Relaxed structures: TiTa2NbC4

One point defect at a time was put into TiTa2NbC4: Nb-on-Ta antisite (site 1 of 2); Ti-on-Ta antisite (site 2 of 2). The perfect cell has 32 atoms. Its lattice was held, and the atoms relaxed.

A neutral Nb-on-Ta antisite (site 1 of 2) in TiTa2NbC4 (R3m), 32-atom cell, relaxed in r2SCAN (VASP):
{"group": "R3m", "cell": {"a": 6.283, "c": 30.741}, "sites": [["C", "3a", 0, 0, 0.1251], ["C", "3a", 0, 0, 0.3735], ["C", "3a", 0, 0, 0.6258], ["C", "3a", 0, 0, 0.8756], ["C", "9b", 0.0001, 0.5001, 0.3735], ["C", "9b", 0.0016, 0.5008, 0.626], ["C", "9b", 0.1668, 0.3335, 0.4584], ["C", "9b", 0.1675, 0.3351, 0.2087], ["Nb", "3a", 0, 0, 0.2511], ["Nb", "3a", 0, 0, 0.7488], ["Nb", "9b", 0, 0.5, 0.7488], ["Ta", "3a", 0, 0, 0.4997], ["Ta", "9b", 0.1667, 0.3334, 0.5847], ["Ta", "9b", 0.1669, 0.3337, 0.8333], ["Ti", "3a", 0, 0, 0.0002], ["Ti", "9b", 0.0003, 0.5002, 0.0001]]}

A neutral Nb-on-Ta antisite (site 1 of 2) in TiTa2NbC4 (R3m), 32-atom cell, relaxed in PBEsol (VASP):
{"group": "R3m", "cell": {"a": 6.243, "c": 30.518}, "sites": [["C", "3a", 0, 0, 0.1248], ["C", "3a", 0, 0, 0.3733], ["C", "3a", 0, 0, 0.6262], ["C", "3a", 0, 0, 0.8756], ["C", "9b", 0.0001, 0.5, 0.3734], ["C", "9b", 0.0011, 0.5006, 0.6263], ["C", "9b", 0.1667, 0.3335, 0.4581], ["C", "9b", 0.1673, 0.3346, 0.2088], ["Nb", "3a", 0, 0, 0.2513], ["Nb", "3a", 0, 0, 0.7487], ["Nb", "9b", 0, 0.5, 0.7486], ["Ta", "3a", 0, 0, 0.4997], ["Ta", "9b", 0.1667, 0.3334, 0.5848], ["Ta", "9b", 0.1668, 0.3336, 0.8333], ["Ti", "3a", 0, 0, 0.0002], ["Ti", "9b", 0.0003, 0.5001, 0.0001]]}

A neutral Ti-on-Ta antisite (site 2 of 2) in TiTa2NbC4 (R3m), 32-atom cell, relaxed in r2SCAN (VASP):
{"group": "R3m", "cell": {"a": 6.283, "c": 30.741}, "sites": [["C", "3a", 0, 0, 0.1257], ["C", "3a", 0, 0, 0.3754], ["C", "3a", 0, 0, 0.6252], ["C", "3a", 0, 0, 0.8737], ["C", "9b", 0.0003, 0.5001, 0.8737], ["C", "9b", 0.0017, 0.5009, 0.6254], ["C", "9b", 0.1668, 0.3335, 0.459], ["C", "9b", 0.1675, 0.3349, 0.7085], ["Nb", "3a", 0, 0, 0.2484], ["Nb", "9b", 0.1674, 0.3347, 0.5825], ["Ta", "3a", 0, 0, 0.7516], ["Ta", "9b", 0.0002, 0.5001, 0.9998], ["Ta", "9b", 0.0012, 0.5006, 0.7509], ["Ti", "3a", 0, 0, 0.5002], ["Ti", "3a", 0, 0, 0.9999], ["Ti", "9b", 0.0001, 0.5, 0.5001]]}

A neutral Ti-on-Ta antisite (site 2 of 2) in TiTa2NbC4 (R3m), 32-atom cell, relaxed in PBEsol (VASP):
{"group": "R3m", "cell": {"a": 6.243, "c": 30.518}, "sites": [["C", "3a", 0, 0, 0.1261], ["C", "3a", 0, 0, 0.3755], ["C", "3a", 0, 0, 0.6249], ["C", "3a", 0, 0, 0.8735], ["C", "9b", 0.0003, 0.5001, 0.8735], ["C", "9b", 0.0024, 0.5012, 0.6252], ["C", "9b", 0.1668, 0.3336, 0.4594], ["C", "9b", 0.1677, 0.3355, 0.7085], ["Nb", "3a", 0, 0, 0.2485], ["Nb", "9b", 0.1673, 0.3345, 0.5824], ["Ta", "3a", 0, 0, 0.7515], ["Ta", "9b", 0.0001, 0.5001, 0.9998], ["Ta", "9b", 0.0011, 0.5006, 0.751], ["Ti", "3a", 0, 0, 0.5002], ["Ti", "3a", 0, 0, 0.9999], ["Ti", "9b", 0.0001, 0.5, 0.5001]]}
